Relaxed structures: LaPtIn

Films of LaPtIn with (10-10) faces were cut to different thicknesses. Each has the bulk's composition, and bare surfaces. Indices refer to the conventional cell of the ordered crystal (P-62m). The in-plane lattice was held at the bulk's, and all atoms relaxed.

The (10-10) surface of LaPtIn (P-62m), 6.7 Å film, relaxed in PBE:
9
Lattice="7.7634 0 0 0 4.1984 0 0 0 18.5335" pbc="T T F"
La 5.623 2.099 6.686
Pt 7.693 0 7.306
In 2.868 0 7.408
In 5.692 0 9.267
La 0.75 2.099 9.267
Pt 3.891 2.099 9.267
In 2.868 0 11.126
Pt 7.693 0 11.228
La 5.623 2.099 11.848

The (10-10) surface of LaPtIn (P-62m), 13.4 Å film, relaxed in PBE:
18
Lattice="7.7634 0 0 0 4.1984 0 0 0 25.2564" pbc="T T F"
La 5.571 2.099 6.719
In 2.856 0 7.31
Pt 7.672 0 7.3
Pt 3.905 2.099 9.221
La 0.728 2.099 9.251
In 5.756 0 9.376
In 2.94 0 10.897
Pt 0.02 0 11.5
La 5.487 2.099 12.08
La 1.605 2.099 13.176
Pt 3.902 0 13.756
In 6.822 0 14.36
In 1.874 0 15.881
Pt 0.023 2.099 16.036
La 4.61 2.099 16.005
In 6.737 0 17.946
Pt 3.791 0 17.957
La 1.689 2.099 18.538

The (10-10) surface of LaPtIn (P-62m), 20.2 Å film, relaxed in PBE:
27
Lattice="7.7634 0 0 0 4.1984 0 0 0 31.9793" pbc="T T F"
La 5.557 2.099 6.73
In 2.845 0 7.309
Pt 7.665 0 7.296
La 0.718 2.099 9.249
Pt 3.906 2.099 9.225
In 5.761 0 9.382
In 2.921 0 10.891
Pt 0.015 0 11.51
La 5.487 2.099 12.072
La 1.609 2.099 13.206
Pt 3.896 0 13.758
In 6.831 0 14.324
In 1.914 0 15.99
Pt 0.002 2.099 15.99
La 4.586 2.099 15.99
In 6.831 0 17.655
Pt 3.896 0 18.221
La 1.609 2.099 18.774
La 5.487 2.099 19.908
Pt 0.015 0 20.469
In 2.921 0 21.088
In 5.761 0 22.597
La 0.718 2.099 22.73
Pt 3.906 2.099 22.754
In 2.845 0 24.67
Pt 7.665 0 24.683
La 5.557 2.099 25.249
